Relaxed structures: Cs5AuI4

In Cs5AuI4, every Cs atom was replaced by K or Rb. Each began in the structure of Cs5AuI4, and the atoms and the lattice relaxed within its symmetry.

Cs5AuI4 (I4/mmm), relaxed in LDA (VASP):
{"group": "I4/mmm", "cell": {"a": 5.227, "c": 36.787}, "sites": [["Au", "2b", 0, 0, 0.5], ["Cs", "2a", 0, 0, 0], ["Cs", "4e", 0, 0, 0.2005], ["Cs", "4e", 0, 0, 0.4046], ["I", "4e", 0, 0, 0.0997], ["I", "4e", 0, 0, 0.3024]]}

Cs5AuI4 (I4/mmm), relaxed in r2SCAN+D3(BJ) (our DFT code):
{"group": "I4/mmm", "cell": {"a": 5.403, "c": 38.075}, "sites": [["Au", "2b", 0, 0, 0.5], ["Cs", "2a", 0, 0, 0], ["Cs", "4e", 0, 0, 0.2002], ["Cs", "4e", 0, 0, 0.4038], ["I", "4e", 0, 0, 0.0994], ["I", "4e", 0, 0, 0.3017]]}

K5AuI4 (I4/mmm), relaxed in LDA (VASP):
{"group": "I4/mmm", "cell": {"a": 4.784, "c": 33.743}, "sites": [["Au", "2b", 0, 0, 0.5], ["I", "4e", 0, 0, 0.0992], ["I", "4e", 0, 0, 0.3015], ["K", "2a", 0, 0, 0], ["K", "4e", 0, 0, 0.2002], ["K", "4e", 0, 0, 0.4035]]}

K5AuI4 (I4/mmm), relaxed in r2SCAN+D3(BJ) (our DFT code):
{"group": "I4/mmm", "cell": {"a": 4.915, "c": 34.685}, "sites": [["Au", "2b", 0, 0, 0.5], ["I", "4e", 0, 0, 0.099], ["I", "4e", 0, 0, 0.3012], ["K", "2a", 0, 0, 0], ["K", "4e", 0, 0, 0.2], ["K", "4e", 0, 0, 0.4032]]}

Rb5AuI4 (I4/mmm), relaxed in PBEsol (our DFT code):
{"group": "I4/mmm", "cell": {"a": 5.115, "c": 36.079}, "sites": [["Au", "2b", 0, 0, 0.5], ["I", "4e", 0, 0, 0.0992], ["I", "4e", 0, 0, 0.3012], ["Rb", "2a", 0, 0, 0], ["Rb", "4e", 0, 0, 0.2], ["Rb", "4e", 0, 0, 0.4031]]}

Rb5AuI4 (I4/mmm), relaxed in LDA (VASP):
{"group": "I4/mmm", "cell": {"a": 4.987, "c": 35.139}, "sites": [["Au", "2b", 0, 0, 0.5], ["I", "4e", 0, 0, 0.0995], ["I", "4e", 0, 0, 0.3017], ["Rb", "2a", 0, 0, 0], ["Rb", "4e", 0, 0, 0.2003], ["Rb", "4e", 0, 0, 0.4037]]}

Rb5AuI4 (I4/mmm), relaxed in r2SCAN+D3(BJ) (our DFT code):
{"group": "I4/mmm", "cell": {"a": 5.134, "c": 36.207}, "sites": [["Au", "2b", 0, 0, 0.5], ["I", "4e", 0, 0, 0.0993], ["I", "4e", 0, 0, 0.3014], ["Rb", "2a", 0, 0, 0], ["Rb", "4e", 0, 0, 0.2001], ["Rb", "4e", 0, 0, 0.4033]]}

Rb5AuI4 (I4/mmm), held on the lattice of Cs5AuI4, relaxed in r2SCAN (our DFT code):
{"group": "I4/mmm", "cell": {"a": 5.456, "c": 38.453}, "sites": [["Au", "2b", 0, 0, 0.5], ["I", "4e", 0, 0, 0.0985], ["I", "4e", 0, 0, 0.3009], ["Rb", "2a", 0, 0, 0], ["Rb", "4e", 0, 0, 0.1996], ["Rb", "4e", 0, 0, 0.403]]}

Rb5AuI4 (I4/mmm), held on the lattice of Cs5AuI4, relaxed in PBEsol (our DFT code):
{"group": "I4/mmm", "cell": {"a": 5.352, "c": 37.696}, "sites": [["Au", "2b", 0, 0, 0.5], ["I", "4e", 0, 0, 0.0986], ["I", "4e", 0, 0, 0.3009], ["Rb", "2a", 0, 0, 0], ["Rb", "4e", 0, 0, 0.1997], ["Rb", "4e", 0, 0, 0.4029]]}

Rb5AuI4 (I4/mmm), held on the lattice of Cs5AuI4, relaxed in LDA (VASP):
{"group": "I4/mmm", "cell": {"a": 5.227, "c": 36.788}, "sites": [["Au", "2b", 0, 0, 0.5], ["I", "4e", 0, 0, 0.0987], ["I", "4e", 0, 0, 0.3011], ["Rb", "2a", 0, 0, 0], ["Rb", "4e", 0, 0, 0.1997], ["Rb", "4e", 0, 0, 0.4033]]}

Rb5AuI4 (I4/mmm), held on the lattice of Cs5AuI4, relaxed in r2SCAN+D3(BJ) (our DFT code):
{"group": "I4/mmm", "cell": {"a": 5.403, "c": 38.077}, "sites": [["Au", "2b", 0, 0, 0.5], ["I", "4e", 0, 0, 0.0986], ["I", "4e", 0, 0, 0.3009], ["Rb", "2a", 0, 0, 0], ["Rb", "4e", 0, 0, 0.1996], ["Rb", "4e", 0, 0, 0.403]]}
